Crystal record: HfZr5Al3N3 (Cm)

This crystal was modelled from Hf2GaN (R3m) by replacing 83.3% of the Hf by Zr in an ordered pattern, then replacing Ga by Al.

Method
The geometry is from r2SCAN (our DFT code, 500 eV cutoff) under symmetry constraints. Values from the hybrid HSE06 (our DFT code) and PBEsol (our DFT code) follow a separate relaxation.

Computing times, on virtual CPUs of a shared AMD EPYC server
Method | k-points | One run
r2SCAN (our DFT code) | 6×6×4 | 1.7 min on 1 CPU
PBEsol (our DFT code) | 6×6×4 | 68 s on 1 CPU
r2SCAN+rVV10+SOC (our DFT code) | 6×6×4 | 2.2 min on 2 CPUs
HSE06 (our DFT code) | 6×6×4 | 2.4 min on 4 CPUs
HSEsol (our DFT code) | 6×6×4 | 2.1 min on 4 CPUs
One run is the wall time to compute the 12-atom cell from scratch, at fixed geometry with those k-points, plus any analysis of its bands, orbitals and charges, which differs between methods.

HSE06 tends to make a metal's bands too wide and its moments too large, so a GGA is often nearer to measurement. The density of states is a broadened average over interpolated bands, and can be 20% or more from the value at the Fermi level itself.

Properties
Property | Method and value
Formation energy (eV/atom) | r2SCAN gives −1.178, HSE06 gives −1.162, PBEsol gives −1.177
Volume per atom (Å³) | r2SCAN gives 16.29, HSE06 gives 16.17, PBEsol gives 15.98
Bulk modulus (GPa) | PBEsol gives 151
Density of states within 0.4 eV of E_F (states/eV per atom) | r2SCAN gives 0.38, HSE06 gives 0.31, PBEsol gives 0.39

It has no band gap in r2SCAN, and the states at the Fermi level are mainly Zr d. It has none in HSE06 or HSEsol either. GAM in the program VASP disagrees on the formation energy, giving −0.703 eV/atom.

Stability
At 0 K, r2SCAN finds no imaginary vibration at the zone centre.

Structure
The crystal is monoclinic (Cm). Its primitive cell in POSCAR format:
HfZr5Al3N3
1.0
-4.8296 2.7877 -0.0002
4.8302 2.7887 0.0004
-1.6105 -0.9298 -7.2601
N Al Zr Hf
3 3 5 1
Direct
0.3333 0.2691 0.8204
0.6639 0.941 0.8204
0.0027 0.6104 0.8204
0.3333 0.0971 0.3179
0.6579 0.7728 0.3186
0.0088 0.4482 0.3186
0.9987 0.9995 0.9981
0.3333 0.6635 0.9944
0.668 0.3342 0.9981
0.667 0.5467 0.6406
0.9997 0.2131 0.6406
0.3333 0.8825 0.6466